Relaxed structures: Hg2SeTe

One point defect at a time was put into Hg2SeTe: Se-on-Hg antisite (next to 1 Se and 3 Te); Hg-on-Te antisite. The perfect cell has 36 atoms. Its lattice was held, and the atoms relaxed.

A neutral Se-on-Hg antisite (next to 1 Se and 3 Te) in Hg2SeTe (P3m1), 36-atom cell, relaxed in PBEsol (VASP):
36
Lattice="-6.7154 -3.8772 7.3326 0 7.7543 7.3326 -6.7154 3.8772 -7.3326" pbc="T T T"
Te -6.837 3.814 -2.653
Hg -13.247 0.097 -0.006
Hg -9.136 0.101 -0.018
Hg -11.191 3.673 -0.012
Hg -4.474 0.015 0.089
Hg -8.944 7.746 0.094
Hg -6.76 3.847 0.181
Hg -2.194 3.849 0.181
Hg -4.474 7.805 0.178
Se -6.756 1.241 0.834
Se -2.195 1.242 0.835
Se -9.015 5.157 0.838
Se -4.477 5.167 0.828
Se -6.735 9.102 0.838
Se -11.189 1.294 1.068
Hg -6.711 1.338 3.457
Hg -2.25 1.34 3.459
Hg -8.922 5.137 3.464
Hg -4.473 5.168 3.468
Hg -6.675 9.032 3.464
Te -4.478 0.008 4.518
Se -11.196 1.281 4.488
Te -8.938 7.742 4.516
Te -6.703 3.883 4.579
Te -2.244 3.885 4.58
Te -4.476 7.742 4.577
Te -8.838 -0.061 4.68
Te -11.196 3.996 4.676
Hg -6.727 3.867 7.423
Se -6.653 1.28 8.17
Se -8.931 5.228 8.169
Se -4.477 5.17 8.169
Hg -6.752 1.284 10.796
Hg -8.992 5.152 10.795
Hg -4.471 5.163 10.835
Te -6.727 3.878 11.855

A neutral Hg-on-Te antisite in Hg2SeTe (P3m1), 36-atom cell, relaxed in PBEsol (VASP):
{"group": "R3m", "cell": {"a": 13.431, "c": 21.998}, "sites": [["Hg", "3a", 0, 0, 0.3302], ["Hg", "3a", 0, 0, 0.6774], ["Hg", "3a", 0, 0, 0.8047], ["Hg", "3a", 0, 0, 0.9931], ["Hg", "9b", 0.2123, 0.4246, 0.5109], ["Hg", "9b", 0.2199, 0.11, 0.1725], ["Hg", "9b", 0.2205, 0.4411, 0.169], ["Hg", "18c", 0.0004, 0.3403, 0.992], ["Se", "9b", 0.2202, 0.1101, 0.6228], ["Se", "9b", 0.2213, 0.4427, 0.629], ["Se", "9b", 0.2215, 0.1107, 0.2927], ["Te", "3a", 0, 0, 0.1225], ["Te", "3a", 0, 0, 0.4576], ["Te", "18c", 0.001, 0.3373, 0.4547]]}
